ZrTaVMoS8 (Pmm2)

ZrTaVMoS8 was built from ZrTa2MoS8 (Pmm2; itself made from MoS2 by substitution) by replacing 50% of the Ta by Nb in an ordered pattern, then replacing Nb by V.

r2SCAN+D3(BJ): meta-GGA DFT (our DFT code), gave the structure
HSE06+D3(BJ): hybrid DFT (our DFT code), relaxed for itself
rVV10: plane-wave DFT (our DFT code), relaxed for itself

Computing times, on virtual CPUs of a shared AMD EPYC server
Method | k-points | One run
r2SCAN+D3(BJ) (our DFT code) | 10×3×6 | 81 s on 4 CPUs
r2SCAN+D3(BJ) (VASP) | 10×3×6 | not given
rVV10 (our DFT code) | 10×3×6 | 3.1 min on 1 CPU
r2SCAN (our DFT code) | 10×3×6 | 3.5 min on 1 CPU
TM (VASP) | 10×3×6 | not given
HSE12s (our DFT code) | 6×2×3 | 2.9 min on 2 CPUs
HSE06+D3(BJ) (our DFT code) | 10×3×6 | 2.2 min on 12 CPUs
PBEsol+DMFT (w2dynamics) | 10×6×4 | not given
One run is the wall time to compute the 12-atom cell from scratch, at fixed geometry with those k-points, plus any analysis of its bands, orbitals and charges, which differs between methods. DMFT's k-points and times are for primitive cells, which can have fewer atoms, and one run covers its bands and all the iterations of its loop.

r2SCAN+D3(BJ) tends to overstate a metal's moments. The formation energy's elemental references include the S8 molecule. HSE06+D3(BJ) (our DFT code): In tests on layered crystals, this functional made a layer's own lattice about 1% too small, and put the layers about 3% too close. HSE06+D3(BJ) tends to make a metal's bands too wide and its moments too large, so a GGA is often nearer to measurement. The density of states is a broadened average over interpolated bands, and can be 20% or more from the value at the Fermi level itself. Bulk ZrTaVMoS8 was computed with parallel spins. At its relaxed geometry under rVV10, the lower of two antiparallel starts ends within 15 meV per magnetic atom, so the true order is left open.

data_ZrTaVMoS8
_symmetry_space_group_name_H-M 'Pmm2'
_symmetry_Int_Tables_number 25
_cell_length_a 3.31
_cell_length_b 12.152
_cell_length_c 5.752
_cell_angle_alpha 90
_cell_angle_beta 90
_cell_angle_gamma 90
loop_
_atom_site_label
_atom_site_fract_x
_atom_site_fract_y
_atom_site_fract_z
S1 0.5 0.3736 0.8362
S2 0 0.1225 0.6873
S3 0 0.3758 0.3298
S4 0.5 0.13 0.1486
Zr1 0 0 0.3263
Mo1 0.5 0.5 0.1645
V1 0.5 0 0.8354
Ta1 0 0.5 0.67

Property | r2SCAN+D3(BJ) | HSE06+D3(BJ) | rVV10
Formation energy (eV/atom) | −1.227 | −1.230 | −1.107
Spin moment per atom (μB) | 0.09 | 0.10 | 0.09
Volume per atom (Å³) | 19.28 | 18.14 | 19.82
Density of states within 0.4 eV of E_F (states/eV per atom) | 0.39 | 0.18 | 0.48

It has no band gap in r2SCAN+D3(BJ), and the states at the Fermi level are mainly S p, Mo d and V d. It has none in HSE06+D3(BJ) either. Dynamical mean-field theory (PBEsol+DMFT in w2dynamics; U = 3.2 eV and J = 0.53 eV on Mo d; U = 4.9 eV and J = 0.64 eV on V d; a static U of 3 eV on S p) describes the paramagnet at 600 K. Such results depend on U and J, and some true Mott insulators stay metals. The paramagnet is a metal whose quasiparticles are damped, so its mass enhancement is rough. It has a mass enhancement of 1.7 and unscreened d moments of up to 0.8 μB.